Computed properties of Sr2AgGa (Amm2)

Sr2AgGa was modelled from Sr2AgZn (Amm2) by replacing Zn by Ga.

We optimised the atoms and lattice with plane-wave r2SCAN in our DFT code, keeping the symmetry. For comparison we relaxed it with the hybrid HSE06 (our DFT code).

Computing times, on virtual CPUs of a shared AMD EPYC server
Method | k-points | One run
r2SCAN (our DFT code) | 8×9×9 | 1.8 min on 1 CPU
r2SCAN+D3(BJ) (our DFT code) | 8×9×9 | 60 s on 1 CPU
mBEEF (VASP) | 8×9×9 | not given
HSE06 (our DFT code) | 7×7×7 | 94 s on 4 CPUs
One run is the wall time to compute the 4-atom cell from scratch, at fixed geometry with those k-points, plus any analysis of its bands, orbitals and charges, which differs between methods.

The plasma energy is the unscreened one, from the bands' slopes on the Fermi surface, which was sampled on a fine grid of its own, and not on the k-mesh. It is not the plasmon's energy, which is shifted by transitions between bands. Among metals that have been measured, Drude fits to optical data mostly come within 10% of such values for simple and noble metals. They are up to about 40% lower for transition metals and their compounds, and lower still for strongly correlated ones. The mean over directions is a root mean square. The resistivity is only the part that phonons cause in a perfect, ordered crystal, by the Boltzmann equation with harmonic phonons and no thermal expansion. In tests, half of 74 compounds measured 1.1 to 2 times r2SCAN's value, or 1.2 to 2.1 times PBEsol's, in part from their defects. A quarter measured more, carbides often several times as much, and a few about a third less than was computed. The mean over directions is the inverse of the mean conductivity, and is near a polycrystal's value. HSE06 tends to make a metal's bands too wide and its moments too large, so a GGA is often nearer to measurement.

Method | Formation energy (eV/atom) | Volume per atom (Å³) | Resistivity from phonons at 300 K (mean over directions), in μΩ cm | Drude plasma energy (mean over directions), in eV
r2SCAN | −0.339 | 31.64 | 42.5 | 3.94
HSE06 | −0.299 | 32.67 | n/a | n/a

It has no band gap in r2SCAN. It has none in HSE06 either. Local-orbital LDA in the program SIESTA disagrees on the volume per atom, giving 28.43 Å³. LDA in the program VASP disagrees on the volume per atom, giving 28.81 Å³.

At 0 K, r2SCAN finds no imaginary vibration in a supercell of 108 atoms.

The crystal is orthorhombic (Amm2). Its primitive cell in fractional coordinates:
a, b, c = 4.707, 6.181, 6.181 Å; α, β, γ = 44.73°, 90°, 90°
Ga 0.5 0.4144 0.4144
Sr 0 0.9999 0.9999
Sr 0.5 0.7133 0.7133
Ag 0 0.3021 0.3021